Relaxed structures: UAu2Al2

Films of UAu2Al2 with (110) faces were cut to different thicknesses. Each has the bulk's composition, and bare surfaces. The in-plane lattice was held at the bulk's, and all atoms relaxed.

The (110) surface of UAu2Al2 (Cmme), 4.3 Å film, spin-polarized, not the ground state, relaxed in PBEsol:
10
Lattice="10.4895 0 0 0 4.2644 0 0 0 15.1349" pbc="T T F"
Al 1.19 0.051 6.076
Au 3.765 0.051 6.506
Al 5.295 2.183 6.466
Au 10.328 2.183 6.53
U 8.062 0.051 7.066
U 2.427 2.183 8.069
Au 0.162 0.051 8.605
Au 6.725 2.183 8.629
Al 5.195 0.051 8.669
Al 9.299 2.183 9.059

The (110) surface of UAu2Al2 (Cmme), 8.5 Å film, spin-polarized, not the ground state, relaxed in PBEsol:
20
Lattice="10.4895 0 0 0 4.2644 0 0 0 19.4047" pbc="T T F"
Al 1.283 0.037 6.235
Al 5.3 2.157 6.439
Au 10.369 2.165 6.499
Au 3.831 0.027 6.581
U 7.916 0.026 6.768
U 2.521 2.204 8.448
Au 0.021 0.044 8.512
Au 6.685 2.214 8.643
Al 5.279 0.08 8.689
Al 9.134 2.176 8.784
Al 1.356 0.126 10.621
Al 5.21 2.221 10.715
Au 3.804 0.088 10.761
Au 10.469 2.258 10.893
U 7.968 0.098 10.957
U 2.573 2.276 12.637
Au 6.658 2.275 12.824
Au 0.121 0.136 12.906
Al 5.19 0.145 12.966
Al 9.206 2.265 13.169
